Relaxed structures: Li2ZrRh4Bi

The amount of Ag in Li2ZrRh4Bi was varied, by putting it in place of one Rh atom (14-fold site) in cells of 32 and 8 atoms. In each cell the atoms and the lattice relaxed.

Li2ZrRh4Bi (R-3m), relaxed in PBEsol (GPAW):
{"group": "R-3m", "cell": {"a": 4.41, "c": 21.627}, "sites": [["Bi", "3b", 0, 0, 0.5], ["Li", "6c", 0, 0, 0.2512], ["Rh", "6c", 0, 0, 0.1236], ["Rh", "6c", 0, 0, 0.3753], ["Zr", "3a", 0, 0, 0]]}

Li2ZrRh4Bi (R-3m), relaxed in LAK (VASP):
{"group": "R-3m", "cell": {"a": 4.504, "c": 22.112}, "sites": [["Bi", "3b", 0, 0, 0.5], ["Li", "6c", 0, 0, 0.2522], ["Rh", "6c", 0, 0, 0.1232], ["Rh", "6c", 0, 0, 0.3755], ["Zr", "3a", 0, 0, 0]]}

Li2ZrRh4Bi (R-3m), relaxed in LDA (SIESTA):
{"group": "R-3m", "cell": {"a": 4.38, "c": 21.522}, "sites": [["Bi", "3b", 0, 0, 0.5], ["Li", "6c", 0, 0, 0.2513], ["Rh", "6c", 0, 0, 0.1225], ["Rh", "6c", 0, 0, 0.3747], ["Zr", "3a", 0, 0, 0]]}

Ag substituting for Rh (14-fold site) in Li2ZrRh4Bi (R-3m), 6.25% Ag, relaxed in PBE (VASP):
{"group": "R3m", "cell": {"a": 8.93, "c": 22.053}, "sites": [["Ag", "3a", 0, 0, 0.1215], ["Bi", "3a", 0, 0, 0.4999], ["Bi", "9b", 0.0071, 0.5035, 0.5012], ["Li", "3a", 0, 0, 0.253], ["Li", "3a", 0, 0, 0.748], ["Li", "9b", 0.0027, 0.5013, 0.2516], ["Li", "9b", 0.1691, 0.3383, 0.0813], ["Rh", "3a", 0, 0, 0.3752], ["Rh", "3a", 0, 0, 0.6246], ["Rh", "3a", 0, 0, 0.8768], ["Rh", "9b", 0.0005, 0.5003, 0.123], ["Rh", "9b", 0.0007, 0.5004, 0.8774], ["Rh", "9b", 0.1674, 0.3348, 0.958], ["Rh", "9b", 0.1684, 0.3368, 0.7094], ["Zr", "3a", 0, 0, 0.9944], ["Zr", "9b", 0.1673, 0.3346, 0.3336]]}

Ag substituting for Rh (14-fold site) in Li2ZrRh4Bi (R-3m), 6.25% Ag, relaxed in LDA (SIESTA):
{"group": "R3m", "cell": {"a": 8.771, "c": 21.728}, "sites": [["Ag", "3a", 0, 0, 0.8796], ["Bi", "3a", 0, 0, 0.5001], ["Bi", "9b", 0.1695, 0.339, 0.8323], ["Li", "3a", 0, 0, 0.252], ["Li", "3a", 0, 0, 0.7472], ["Li", "9b", 0.0042, 0.5021, 0.2519], ["Li", "9b", 0.1678, 0.3356, 0.0817], ["Rh", "3a", 0, 0, 0.1227], ["Rh", "3a", 0, 0, 0.3749], ["Rh", "3a", 0, 0, 0.6253], ["Rh", "9b", 0.0015, 0.5007, 0.3748], ["Rh", "9b", 0.0035, 0.5017, 0.6245], ["Rh", "9b", 0.1669, 0.3338, 0.2112], ["Rh", "9b", 0.1669, 0.3339, 0.4549], ["Zr", "3a", 0, 0, 0.0055], ["Zr", "9b", 0.0011, 0.5006, 0.9997]]}

Ag substituting for Rh (14-fold site) in Li2ZrRh4Bi (R-3m), 25% Ag, relaxed in PBE (VASP):
8
Lattice="2.2238 3.8517 0 -2.2238 3.8517 0 0 -2.5678 7.7984" pbc="T T T"
Rh 0 2.568 0.962
Li 0 5.136 1.834
Ag 0 0 2.705
Bi 0 2.568 4.02
Rh 0 5.136 5.114
Li 0 0 5.921
Rh 0 2.568 6.84
Zr 0 5.136 7.697

Ag substituting for Rh (14-fold site) in Li2ZrRh4Bi (R-3m), 25% Ag, relaxed in PBEsol (GPAW):
8
Lattice="2.2075 3.8234 0 -2.2075 3.8234 0 0 -2.5489 7.5878" pbc="T T T"
Rh 0 2.549 0.96
Li 0 5.098 1.824
Ag 0 0 2.673
Bi 0 2.549 3.884
Rh 0 5.098 4.925
Li 0 0 5.739
Rh 0 2.549 6.648
Zr 0 5.098 7.493

Ag substituting for Rh (14-fold site) in Li2ZrRh4Bi (R-3m), 25% Ag, relaxed in LAK (VASP):
8
Lattice="2.2424 3.884 0 -2.2424 3.884 0 0 -2.5893 8.1089" pbc="T T T"
Rh 0 2.589 0.953
Li 0 5.179 1.806
Ag 0 0 2.764
Bi 0 2.589 4.257
Rh 0 5.179 5.389
Li 0 0 6.205
Rh 0 2.589 7.126
Zr 0 5.179 7.99

Ag substituting for Rh (14-fold site) in Li2ZrRh4Bi (R-3m), 25% Ag, relaxed in LDA (SIESTA):
8
Lattice="2.1813 3.7781 0 -2.1813 3.7781 0 0 -2.5188 7.6181" pbc="T T T"
Rh 0 2.519 0.949
Li 0 5.038 1.81
Ag 0 0 2.641
Bi 0 2.519 3.898
Rh 0 5.038 4.994
Li 0 0 5.778
Rh 0 2.519 6.684
Zr 0 5.038 7.527
